Relaxed structures: KBiS2

In KBiS2, every Bi atom was replaced by Y or Sb. Each began in the structure of KBiS2, and the atoms and the lattice relaxed within its symmetry.

KSbS2 (R-3m), unstable to distortion according to a learned potential, relaxed in r2SCAN (VASP):
{"group": "R-3m", "cell": {"a": 4.038, "c": 22.14}, "sites": [["K", "3b", 0, 0, 0.5], ["S", "6c", 0, 0, 0.2643], ["Sb", "3a", 0, 0, 0]]}

KSbS2 (R-3m), unstable to distortion according to a learned potential, relaxed in LDA (SIESTA):
{"group": "R-3m", "cell": {"a": 3.984, "c": 21.627}, "sites": [["K", "3b", 0, 0, 0.5], ["S", "6c", 0, 0, 0.262], ["Sb", "3a", 0, 0, 0]]}

KYS2 (R-3m), held on the lattice of KBiS2, relaxed in PBE (VASP):
{"group": "R-3m", "cell": {"a": 4.157, "c": 22.358}, "sites": [["K", "3b", 0, 0, 0.5], ["S", "6c", 0, 0, 0.268], ["Y", "3a", 0, 0, 0]]}

KYS2 (R-3m), held on the lattice of KBiS2, relaxed in r2SCAN (VASP):
{"group": "R-3m", "cell": {"a": 4.124, "c": 22.199}, "sites": [["K", "3b", 0, 0, 0.5], ["S", "6c", 0, 0, 0.2672], ["Y", "3a", 0, 0, 0]]}

KYS2 (R-3m), held on the lattice of KBiS2, relaxed in LDA (SIESTA):
{"group": "R-3m", "cell": {"a": 4.07, "c": 21.632}, "sites": [["K", "3b", 0, 0, 0.5], ["S", "6c", 0, 0, 0.2666], ["Y", "3a", 0, 0, 0]]}
